Relaxed structures: Fe3Co2PdNi6

In Fe3Co2PdNi6, every Co atom was replaced by Mn, Rh, Ir or Pt. Each began in the structure of Fe3Co2PdNi6, and the atoms and the lattice relaxed within its symmetry.

Fe3Co2PdNi6 (Pmm2), spin-polarized, relaxed in HSE06:
{"group": "Pmm2", "cell": {"a": 3.593, "b": 3.614, "c": 10.8}, "sites": [["Co", "1b", 0, 0.5, 0.167], ["Co", "1d", 0.5, 0.5, 0.996], ["Fe", "1a", 0, 0, 0.003], ["Fe", "1a", 0, 0, 0.3227], ["Fe", "1a", 0, 0, 0.6762], ["Ni", "1b", 0, 0.5, 0.8324], ["Ni", "1c", 0.5, 0, 0.1667], ["Ni", "1c", 0.5, 0, 0.5016], ["Ni", "1c", 0.5, 0, 0.8319], ["Ni", "1d", 0.5, 0.5, 0.331], ["Ni", "1d", 0.5, 0.5, 0.6709], ["Pd", "1b", 0, 0.5, 0.5004]]}

Fe3Rh2PdNi6 (Pmm2), spin-polarized, relaxed in HSE06:
{"group": "Pmm2", "cell": {"a": 3.582, "b": 3.707, "c": 11.057}, "sites": [["Fe", "1a", 0, 0, 0.004], ["Fe", "1a", 0, 0, 0.3264], ["Fe", "1a", 0, 0, 0.6695], ["Ni", "1b", 0, 0.5, 0.1746], ["Ni", "1b", 0, 0.5, 0.4952], ["Ni", "1b", 0, 0.5, 0.83], ["Ni", "1c", 0.5, 0, 0.1736], ["Ni", "1d", 0.5, 0.5, 0.3315], ["Ni", "1d", 0.5, 0.5, 0.6612], ["Pd", "1c", 0.5, 0, 0.4967], ["Rh", "1c", 0.5, 0, 0.8279], ["Rh", "1d", 0.5, 0.5, 0.0093]]}

Fe3Ir2PdNi6 (Pmm2), spin-polarized, relaxed in HSE06 (doubtful):
{"group": "Pmm2", "cell": {"a": 3.619, "b": 3.712, "c": 10.99}, "sites": [["Fe", "1a", 0, 0, 0.0053], ["Fe", "1a", 0, 0, 0.3269], ["Fe", "1a", 0, 0, 0.6688], ["Ir", "1c", 0.5, 0, 0.8279], ["Ir", "1d", 0.5, 0.5, 0.0086], ["Ni", "1b", 0, 0.5, 0.1746], ["Ni", "1b", 0, 0.5, 0.4946], ["Ni", "1b", 0, 0.5, 0.83], ["Ni", "1c", 0.5, 0, 0.1737], ["Ni", "1d", 0.5, 0.5, 0.3312], ["Ni", "1d", 0.5, 0.5, 0.6619], ["Pd", "1c", 0.5, 0, 0.4966]]}

Fe3Pt2PdNi6 (Pmm2), spin-polarized, relaxed in PBEsol:
{"group": "Pmm2", "cell": {"a": 3.614, "b": 3.637, "c": 10.86}, "sites": [["Fe", "1a", 0, 0, 0.0097], ["Fe", "1a", 0, 0, 0.3282], ["Fe", "1a", 0, 0, 0.6618], ["Ni", "1b", 0, 0.5, 0.1764], ["Ni", "1b", 0, 0.5, 0.4951], ["Ni", "1b", 0, 0.5, 0.8288], ["Ni", "1c", 0.5, 0, 0.1764], ["Ni", "1d", 0.5, 0.5, 0.3302], ["Ni", "1d", 0.5, 0.5, 0.6615], ["Pd", "1c", 0.5, 0, 0.4953], ["Pt", "1c", 0.5, 0, 0.827], ["Pt", "1d", 0.5, 0.5, 0.0097]]}

Fe3Pt2PdNi6 (Pmm2), spin-polarized, relaxed in HSE06:
{"group": "Pmm2", "cell": {"a": 3.584, "b": 3.884, "c": 10.936}, "sites": [["Fe", "1a", 0, 0, 0.0092], ["Fe", "1a", 0, 0, 0.3268], ["Fe", "1a", 0, 0, 0.6632], ["Ni", "1b", 0, 0.5, 0.1774], ["Ni", "1b", 0, 0.5, 0.4956], ["Ni", "1b", 0, 0.5, 0.828], ["Ni", "1c", 0.5, 0, 0.172], ["Ni", "1d", 0.5, 0.5, 0.3317], ["Ni", "1d", 0.5, 0.5, 0.6622], ["Pd", "1c", 0.5, 0, 0.4955], ["Pt", "1c", 0.5, 0, 0.8301], ["Pt", "1d", 0.5, 0.5, 0.0083]]}

Fe3Ir2PdNi6 (Pmm2), held on the lattice of Fe3Co2PdNi6, spin-polarized, relaxed in PBEsol:
{"group": "Pmm2", "cell": {"a": 3.529, "b": 3.532, "c": 10.57}, "sites": [["Fe", "1a", 0, 0, 0.0068], ["Fe", "1a", 0, 0, 0.328], ["Fe", "1a", 0, 0, 0.6649], ["Ir", "1c", 0.5, 0, 0.8294], ["Ir", "1d", 0.5, 0.5, 0.007], ["Ni", "1b", 0, 0.5, 0.1737], ["Ni", "1b", 0, 0.5, 0.496], ["Ni", "1b", 0, 0.5, 0.8304], ["Ni", "1c", 0.5, 0, 0.1745], ["Ni", "1d", 0.5, 0.5, 0.3303], ["Ni", "1d", 0.5, 0.5, 0.6628], ["Pd", "1c", 0.5, 0, 0.4963]]}

Fe3Ir2PdNi6 (Pmm2), held on the lattice of Fe3Co2PdNi6, spin-polarized, relaxed in HSE06 (doubtful):
{"group": "Pmm2", "cell": {"a": 3.593, "b": 3.614, "c": 10.801}, "sites": [["Fe", "1a", 0, 0, 0.3325], ["Fe", "1a", 0, 0, 0.6721], ["Fe", "1a", 0, 0, 0.9941], ["Ir", "1b", 0, 0.5, 0.172], ["Ir", "1d", 0.5, 0.5, 0.9921], ["Ni", "1b", 0, 0.5, 0.8248], ["Ni", "1c", 0.5, 0, 0.1707], ["Ni", "1c", 0.5, 0, 0.505], ["Ni", "1c", 0.5, 0, 0.8254], ["Ni", "1d", 0.5, 0.5, 0.3387], ["Ni", "1d", 0.5, 0.5, 0.669], ["Pd", "1b", 0, 0.5, 0.5036]]}

Fe3Ir2PdNi6 (Pmm2), held on the lattice of Fe3Co2PdNi6, spin-polarized, relaxed in HSE12s (doubtful):
{"group": "Pmm2", "cell": {"a": 3.523, "b": 3.839, "c": 11.494}, "sites": [["Fe", "1a", 0, 0, 0.3283], ["Fe", "1a", 0, 0, 0.6714], ["Fe", "1a", 0, 0, 0.9984], ["Ir", "1b", 0, 0.5, 0.176], ["Ir", "1d", 0.5, 0.5, 0.9943], ["Ni", "1b", 0, 0.5, 0.8262], ["Ni", "1c", 0.5, 0, 0.1656], ["Ni", "1c", 0.5, 0, 0.502], ["Ni", "1c", 0.5, 0, 0.8316], ["Ni", "1d", 0.5, 0.5, 0.3386], ["Ni", "1d", 0.5, 0.5, 0.6674], ["Pd", "1b", 0, 0.5, 0.5]]}
